Relaxed structures: ZrTi3Sb2P2

One point defect at a time was put into ZrTi3Sb2P2: Sb-on-P antisite (next to 6 Ti); Ti vacancy (site 2 of 3); Zr-on-Sb antisite (next to 3 Ti and 3 Zr). The perfect cell has 32 atoms. Its lattice was held, and the atoms relaxed.

ZrTi3Sb2P2 (P3m1), relaxed in PBEsol (VASP):
{"group": "P3m1", "cell": {"a": 3.647, "c": 12.673}, "sites": [["P", "1c", "2/3", "1/3", 0.1146], ["P", "1c", "2/3", "1/3", 0.598], ["Sb", "1a", 0, 0, 0.3552], ["Sb", "1b", "1/3", "2/3", 0.8395], ["Ti", "1a", 0, 0, 0.6953], ["Ti", "1b", "1/3", "2/3", 0.2096], ["Ti", "1b", "1/3", "2/3", 0.5007], ["Zr", "1a", 0, 0, 0.0003]]}

A neutral Sb-on-P antisite (next to 6 Ti) in ZrTi3Sb2P2 (P3m1), 32-atom cell, relaxed in r2SCAN (VASP):
{"group": "P3m1", "cell": {"a": 7.391, "c": 12.744}, "sites": [["P", "1b", "1/3", "2/3", 0.8863], ["P", "3d", 0.3332, 0.1666, 0.8858], ["P", "3d", 0.3334, 0.1667, 0.4018], ["Sb", "1a", 0, 0, 0.6546], ["Sb", "1b", "1/3", "2/3", 0.4025], ["Sb", "1c", "2/3", "1/3", 0.1508], ["Sb", "3d", 0.0004, 0.5002, 0.645], ["Sb", "3d", 0.1671, 0.3342, 0.1598], ["Ti", "1a", 0, 0, 0.3019], ["Ti", "1c", "2/3", "1/3", 0.5015], ["Ti", "1c", "2/3", "1/3", 0.7907], ["Ti", "3d", 0.152, 0.3041, 0.5059], ["Ti", "3d", 0.1691, 0.3383, 0.7916], ["Ti", "3d", 0.514, 0.028, 0.2979], ["Zr", "1a", 0, 0, 0.9994], ["Zr", "3d", 0.0031, 0.5016, 0.9987]]}

A neutral Sb-on-P antisite (next to 6 Ti) in ZrTi3Sb2P2 (P3m1), 32-atom cell, relaxed in PBEsol (VASP):
{"group": "P3m1", "cell": {"a": 7.295, "c": 12.673}, "sites": [["P", "1a", 0, 0, 0.886], ["P", "3d", 0, 0.5, 0.4019], ["P", "3d", 0.5001, 0.0003, 0.8851], ["Sb", "1a", 0, 0, 0.4027], ["Sb", "1b", "1/3", "2/3", 0.1508], ["Sb", "1c", "2/3", "1/3", 0.6551], ["Sb", "3d", 0.1663, 0.3325, 0.6446], ["Sb", "3d", 0.332, 0.166, 0.1604], ["Ti", "1b", "1/3", "2/3", 0.5011], ["Ti", "1b", "1/3", "2/3", 0.7907], ["Ti", "1c", "2/3", "1/3", 0.3027], ["Ti", "3d", 0.181, 0.3621, 0.2985], ["Ti", "3d", 0.328, 0.164, 0.7915], ["Ti", "3d", 0.3634, 0.1817, 0.5057], ["Zr", "1c", "2/3", "1/3", 0.9993], ["Zr", "3d", 0.1652, 0.3304, 0.9985]]}

A neutral Ti vacancy (site 2 of 3) in ZrTi3Sb2P2 (P3m1), 32-atom cell, relaxed in r2SCAN (VASP):
{"group": "P3m1", "cell": {"a": 7.391, "c": 12.744}, "sites": [["P", "1c", "2/3", "1/3", 0.4023], ["P", "1c", "2/3", "1/3", 0.8868], ["P", "3d", 0.1667, 0.3334, 0.4055], ["P", "3d", 0.1675, 0.335, 0.8847], ["Sb", "1a", 0, 0, 0.1604], ["Sb", "1b", "1/3", "2/3", 0.645], ["Sb", "3d", 0.3261, 0.1631, 0.6433], ["Sb", "3d", 0.5006, 0.0012, 0.16], ["Ti", "1a", 0, 0, 0.7886], ["Ti", "1b", "1/3", "2/3", 0.3023], ["Ti", "3d", 0.3296, 0.1648, 0.3053], ["Ti", "3d", 0.5004, 0.0007, 0.5006], ["Ti", "3d", 0.5023, 0.0046, 0.7884], ["Zr", "1b", "1/3", "2/3", 0.0003], ["Zr", "3d", 0.3322, 0.1661, 0.9997]]}

A neutral Ti vacancy (site 2 of 3) in ZrTi3Sb2P2 (P3m1), 32-atom cell, relaxed in PBEsol (VASP):
{"group": "P3m1", "cell": {"a": 7.295, "c": 12.673}, "sites": [["P", "1c", "2/3", "1/3", 0.4021], ["P", "1c", "2/3", "1/3", 0.8856], ["P", "3d", 0.1638, 0.3276, 0.4078], ["P", "3d", 0.1677, 0.3353, 0.8838], ["Sb", "1a", 0, 0, 0.1605], ["Sb", "1b", "1/3", "2/3", 0.6446], ["Sb", "3d", 0.3239, 0.162, 0.6416], ["Sb", "3d", 0.5002, 0.0004, 0.1607], ["Ti", "1a", 0, 0, 0.7895], ["Ti", "1b", "1/3", "2/3", 0.3049], ["Ti", "3d", 0.3297, 0.1648, 0.3057], ["Ti", "3d", 0.5001, 0.0002, 0.4998], ["Ti", "3d", 0.5021, 0.0043, 0.788], ["Zr", "1b", "1/3", "2/3", 0.9998], ["Zr", "3d", 0.3326, 0.1663, 0.9993]]}

A neutral Zr-on-Sb antisite (next to 3 Ti and 3 Zr) in ZrTi3Sb2P2 (P3m1), 32-atom cell, relaxed in r2SCAN (VASP):
{"group": "P3m1", "cell": {"a": 7.391, "c": 12.744}, "sites": [["P", "1c", "2/3", "1/3", 0.4136], ["P", "1c", "2/3", "1/3", 0.8873], ["P", "3d", 0.1667, 0.3333, 0.3996], ["P", "3d", 0.1675, 0.335, 0.8823], ["Sb", "1b", "1/3", "2/3", 0.6465], ["Sb", "3d", 0.3309, 0.1655, 0.643], ["Sb", "3d", 0.5007, 0.0014, 0.1592], ["Ti", "1a", 0, 0, 0.4949], ["Ti", "1a", 0, 0, 0.7887], ["Ti", "1b", "1/3", "2/3", 0.3042], ["Ti", "3d", 0.0094, 0.5047, 0.5008], ["Ti", "3d", 0.3567, 0.1783, 0.3112], ["Ti", "3d", 0.5011, 0.0022, 0.7876], ["Zr", "1a", 0, 0, 0.1731], ["Zr", "1b", "1/3", "2/3", 0.9975], ["Zr", "3d", 0.3305, 0.1653, 0.9967]]}

A neutral Zr-on-Sb antisite (next to 3 Ti and 3 Zr) in ZrTi3Sb2P2 (P3m1), 32-atom cell, relaxed in PBEsol (VASP):
{"group": "P3m1", "cell": {"a": 7.295, "c": 12.673}, "sites": [["P", "1c", "2/3", "1/3", 0.4151], ["P", "1c", "2/3", "1/3", 0.887], ["P", "3d", 0.1664, 0.3329, 0.3996], ["P", "3d", 0.1674, 0.3348, 0.8818], ["Sb", "1b", "1/3", "2/3", 0.6471], ["Sb", "3d", 0.3312, 0.1656, 0.6428], ["Sb", "3d", 0.5007, 0.0013, 0.1594], ["Ti", "1a", 0, 0, 0.4951], ["Ti", "1a", 0, 0, 0.7889], ["Ti", "1b", "1/3", "2/3", 0.305], ["Ti", "3d", 0.0106, 0.5053, 0.5004], ["Ti", "3d", 0.3564, 0.1782, 0.3114], ["Ti", "3d", 0.5016, 0.0033, 0.7878], ["Zr", "1a", 0, 0, 0.1722], ["Zr", "1b", "1/3", "2/3", 0.997], ["Zr", "3d", 0.3309, 0.1654, 0.9967]]}
